Relaxed structures: AuCuSn8

A uniaxial stress strained AuCuSn8 along [100]. Positive strain is tensile. Indices refer to the conventional cell of the ordered crystal (C222). The atoms and the rest of the lattice relaxed, so that the only stress is the imposed one.

AuCuSn8 (C222), -2% uniaxial strain along [100], relaxed in PBEsol (VASP):
{"group": "C222", "cell": {"a": 6.307, "b": 11.825, "c": 6.431}, "sites": [["Au", "2c", 0, 0.5, 0.5], ["Cu", "2a", 0, 0, 0], ["Sn", "8l", 0.162, 0.1302, 0.6798], ["Sn", "8l", 0.1753, 0.3719, 0.1648]]}

AuCuSn8 (C222), -1% uniaxial strain along [100], relaxed in PBEsol (VASP):
{"group": "C222", "cell": {"a": 6.371, "b": 11.726, "c": 6.437}, "sites": [["Au", "2c", 0, 0.5, 0.5], ["Cu", "2a", 0, 0, 0], ["Sn", "8l", 0.1603, 0.1295, 0.6786], ["Sn", "8l", 0.1742, 0.3725, 0.1633]]}

AuCuSn8 (C222), +1% uniaxial strain along [100], relaxed in PBEsol (VASP):
{"group": "C222", "cell": {"a": 6.5, "b": 11.543, "c": 6.438}, "sites": [["Au", "2c", 0, 0.5, 0.5], ["Cu", "2a", 0, 0, 0], ["Sn", "8l", 0.1579, 0.1285, 0.6769], ["Sn", "8l", 0.1726, 0.3736, 0.161]]}

AuCuSn8 (C222), +2% uniaxial strain along [100], relaxed in PBEsol (VASP):
{"group": "C222", "cell": {"a": 6.564, "b": 11.495, "c": 6.424}, "sites": [["Au", "2c", 0, 0.5, 0.5], ["Cu", "2a", 0, 0, 0], ["Sn", "8l", 0.1577, 0.1282, 0.6764], ["Sn", "8l", 0.1723, 0.3738, 0.1603]]}

AuCuSn8 (C222), +2% uniaxial strain along [100], other dimensions held, relaxed in PBEsol (VASP):
{"group": "C222", "cell": {"a": 6.564, "b": 11.606, "c": 6.45}, "sites": [["Au", "2c", 0, 0.5, 0.5], ["Cu", "2a", 0, 0, 0], ["Sn", "8l", 0.1589, 0.1279, 0.6767], ["Sn", "8l", 0.1733, 0.3741, 0.1607]]}
